Relaxed structures: V4GaGe

In V4GaGe, one Ge atom in 4 was replaced by Si, As or Sn. All runs used one cell of 24 atoms, in which the atoms and the lattice relaxed.

V4GaGe (P4/mmm), relaxed in PBEsol (our DFT code):
{"group": "P4/mmm", "cell": {"a": 3.134, "c": 8.154}, "sites": [["Ga", "1a", 0, 0, 0], ["Ge", "1d", 0.5, 0.5, 0.5], ["V", "2g", 0, 0, 0.3289], ["V", "2h", 0.5, 0.5, 0.1785]]}

V4GaGe (P4/mmm), relaxed in N12 (VASP):
{"group": "P4/mmm", "cell": {"a": 3.123, "c": 8.214}, "sites": [["Ga", "1a", 0, 0, 0], ["Ge", "1d", 0.5, 0.5, 0.5], ["V", "2g", 0, 0, 0.3288], ["V", "2h", 0.5, 0.5, 0.1813]]}

V4GaGe (P4/mmm), relaxed in r2SCAN+SOC (our DFT code):
{"group": "P4/mmm", "cell": {"a": 3.153, "c": 8.195}, "sites": [["Ga", "1a", 0, 0, 0], ["Ge", "1d", 0.5, 0.5, 0.5], ["V", "2g", 0, 0, 0.3293], ["V", "2h", 0.5, 0.5, 0.1787]]}

V4GaGe (P4/mmm), relaxed in HSE06 (our DFT code):
{"group": "P4/mmm", "cell": {"a": 3.136, "c": 8.194}, "sites": [["Ga", "1a", 0, 0, 0], ["Ge", "1d", 0.5, 0.5, 0.5], ["V", "2g", 0, 0, 0.3282], ["V", "2h", 0.5, 0.5, 0.1824]]}

Si substituting for Ge in V4GaGe (P4/mmm), 1 in 4, relaxed in r2SCAN (our DFT code):
{"group": "I4/mmm", "cell": {"a": 6.295, "c": 16.351}, "sites": [["Ga", "8f", 0.25, 0.25, 0.25], ["Ge", "2a", 0, 0, 0], ["Ge", "4c", 0, 0.5, 0], ["Si", "2b", 0, 0, 0.5], ["V", "4e", 0, 0, 0.1607], ["V", "4e", 0, 0, 0.3407], ["V", "8g", 0, 0.5, 0.1608], ["V", "16m", 0.2486, 0.2486, 0.4155]]}

Si substituting for Ge in V4GaGe (P4/mmm), 1 in 4, relaxed in PBEsol (our DFT code):
{"group": "I4/mmm", "cell": {"a": 6.256, "c": 16.281}, "sites": [["Ga", "8f", 0.25, 0.25, 0.25], ["Ge", "2a", 0, 0, 0], ["Ge", "4c", 0, 0.5, 0], ["Si", "2b", 0, 0, 0.5], ["V", "4e", 0, 0, 0.1606], ["V", "4e", 0, 0, 0.3408], ["V", "8g", 0, 0.5, 0.1608], ["V", "16m", 0.2487, 0.2487, 0.4151]]}

Si substituting for Ge in V4GaGe (P4/mmm), 1 in 4, relaxed in N12 (VASP):
{"group": "I4/mmm", "cell": {"a": 6.24, "c": 16.389}, "sites": [["Ga", "8f", 0.25, 0.25, 0.25], ["Ge", "2a", 0, 0, 0], ["Ge", "4c", 0, 0.5, 0], ["Si", "2b", 0, 0, 0.5], ["V", "4e", 0, 0, 0.1596], ["V", "4e", 0, 0, 0.3416], ["V", "8g", 0, 0.5, 0.1595], ["V", "16m", 0.2488, 0.2488, 0.4151]]}

Si substituting for Ge in V4GaGe (P4/mmm), 1 in 4, relaxed in r2SCAN+SOC (our DFT code):
{"group": "I4/mmm", "cell": {"a": 6.292, "c": 16.362}, "sites": [["Ga", "8f", 0.25, 0.25, 0.25], ["Ge", "2a", 0, 0, 0], ["Ge", "4c", 0, 0.5, 0], ["Si", "2b", 0, 0, 0.5], ["V", "4e", 0, 0, 0.1606], ["V", "4e", 0, 0, 0.3408], ["V", "8g", 0, 0.5, 0.1607], ["V", "16m", 0.2487, 0.2487, 0.4154]]}

Si substituting for Ge in V4GaGe (P4/mmm), 1 in 4, relaxed in HSE06 (our DFT code):
{"group": "I4/mmm", "cell": {"a": 6.259, "c": 16.362}, "sites": [["Ga", "8f", 0.25, 0.25, 0.25], ["Ge", "2a", 0, 0, 0], ["Ge", "4c", 0, 0.5, 0], ["Si", "2b", 0, 0, 0.5], ["V", "4e", 0, 0, 0.1587], ["V", "4e", 0, 0, 0.3428], ["V", "8g", 0, 0.5, 0.1589], ["V", "16m", 0.2487, 0.2487, 0.4148]]}

As substituting for Ge in V4GaGe (P4/mmm), 1 in 4, relaxed in r2SCAN (our DFT code):
{"group": "I4/mmm", "cell": {"a": 6.325, "c": 16.277}, "sites": [["As", "2b", 0, 0, 0.5], ["Ga", "8f", 0.25, 0.25, 0.25], ["Ge", "2a", 0, 0, 0], ["Ge", "4c", 0, 0.5, 0], ["V", "4e", 0, 0, 0.1613], ["V", "4e", 0, 0, 0.3391], ["V", "8g", 0, 0.5, 0.1612], ["V", "16m", 0.2492, 0.2492, 0.4156]]}

As substituting for Ge in V4GaGe (P4/mmm), 1 in 4, relaxed in PBEsol (our DFT code):
{"group": "I4/mmm", "cell": {"a": 6.281, "c": 16.218}, "sites": [["As", "2b", 0, 0, 0.5], ["Ga", "8f", 0.25, 0.25, 0.25], ["Ge", "2a", 0, 0, 0], ["Ge", "4c", 0, 0.5, 0], ["V", "4e", 0, 0, 0.1611], ["V", "4e", 0, 0, 0.3394], ["V", "8g", 0, 0.5, 0.1611], ["V", "16m", 0.2492, 0.2492, 0.4152]]}

As substituting for Ge in V4GaGe (P4/mmm), 1 in 4, relaxed in N12 (VASP):
{"group": "I4/mmm", "cell": {"a": 6.262, "c": 16.303}, "sites": [["As", "2b", 0, 0, 0.5], ["Ga", "8f", 0.25, 0.25, 0.25], ["Ge", "2a", 0, 0, 0], ["Ge", "4c", 0, 0.5, 0], ["V", "4e", 0, 0, 0.16], ["V", "4e", 0, 0, 0.3419], ["V", "8g", 0, 0.5, 0.1598], ["V", "16m", 0.2485, 0.2485, 0.4157]]}

As substituting for Ge in V4GaGe (P4/mmm), 1 in 4, relaxed in r2SCAN+SOC (our DFT code):
{"group": "I4/mmm", "cell": {"a": 6.321, "c": 16.294}, "sites": [["As", "2b", 0, 0, 0.5], ["Ga", "8f", 0.25, 0.25, 0.25], ["Ge", "2a", 0, 0, 0], ["Ge", "4c", 0, 0.5, 0], ["V", "4e", 0, 0, 0.1611], ["V", "4e", 0, 0, 0.3393], ["V", "8g", 0, 0.5, 0.161], ["V", "16m", 0.2492, 0.2492, 0.4154]]}

As substituting for Ge in V4GaGe (P4/mmm), 1 in 4, relaxed in HSE06 (our DFT code):
{"group": "I4/mmm", "cell": {"a": 6.289, "c": 16.259}, "sites": [["As", "2b", 0, 0, 0.5], ["Ga", "8f", 0.25, 0.25, 0.25], ["Ge", "2a", 0, 0, 0], ["Ge", "4c", 0, 0.5, 0], ["V", "4e", 0, 0, 0.1595], ["V", "4e", 0, 0, 0.3411], ["V", "8g", 0, 0.5, 0.1596], ["V", "16m", 0.249, 0.249, 0.4153]]}

Sn substituting for Ge in V4GaGe (P4/mmm), 1 in 4, relaxed in r2SCAN (our DFT code):
{"group": "I4/mmm", "cell": {"a": 6.336, "c": 16.574}, "sites": [["Ga", "8f", 0.25, 0.25, 0.25], ["Ge", "2a", 0, 0, 0], ["Ge", "4c", 0, 0.5, 0], ["Sn", "2b", 0, 0, 0.5], ["V", "4e", 0, 0, 0.1608], ["V", "4e", 0, 0, 0.336], ["V", "8g", 0, 0.5, 0.1604], ["V", "16m", 0.2455, 0.2455, 0.0881]]}

Sn substituting for Ge in V4GaGe (P4/mmm), 1 in 4, relaxed in PBEsol (our DFT code):
{"group": "I4/mmm", "cell": {"a": 6.295, "c": 16.507}, "sites": [["Ga", "8f", 0.25, 0.25, 0.25], ["Ge", "2a", 0, 0, 0], ["Ge", "4c", 0, 0.5, 0], ["Sn", "2b", 0, 0, 0.5], ["V", "4e", 0, 0, 0.1607], ["V", "4e", 0, 0, 0.3361], ["V", "8g", 0, 0.5, 0.1603], ["V", "16m", 0.2455, 0.2455, 0.0885]]}

Sn substituting for Ge in V4GaGe (P4/mmm), 1 in 4, relaxed in N12 (VASP):
{"group": "I4/mmm", "cell": {"a": 6.274, "c": 16.65}, "sites": [["Ga", "8f", 0.25, 0.25, 0.25], ["Ge", "2a", 0, 0, 0], ["Ge", "4c", 0, 0.5, 0], ["Sn", "2b", 0, 0, 0.5], ["V", "4e", 0, 0, 0.1587], ["V", "4e", 0, 0, 0.3364], ["V", "8g", 0, 0.5, 0.1589], ["V", "16m", 0.245, 0.245, 0.0888]]}

Sn substituting for Ge in V4GaGe (P4/mmm), 1 in 4, relaxed in r2SCAN+SOC (our DFT code):
{"group": "I4/mmm", "cell": {"a": 6.335, "c": 16.577}, "sites": [["Ga", "8f", 0.25, 0.25, 0.25], ["Ge", "2a", 0, 0, 0], ["Ge", "4c", 0, 0.5, 0], ["Sn", "2b", 0, 0, 0.5], ["V", "4e", 0, 0, 0.1607], ["V", "4e", 0, 0, 0.3361], ["V", "8g", 0, 0.5, 0.1604], ["V", "16m", 0.2455, 0.2455, 0.0881]]}

Sn substituting for Ge in V4GaGe (P4/mmm), 1 in 4, relaxed in HSE06 (our DFT code):
{"group": "I4/mmm", "cell": {"a": 6.294, "c": 16.616}, "sites": [["Ga", "8f", 0.25, 0.25, 0.25], ["Ge", "2a", 0, 0, 0], ["Ge", "4c", 0, 0.5, 0], ["Sn", "2b", 0, 0, 0.5], ["V", "4e", 0, 0, 0.1585], ["V", "4e", 0, 0, 0.3379], ["V", "8g", 0, 0.5, 0.1582], ["V", "16m", 0.2458, 0.2458, 0.089]]}
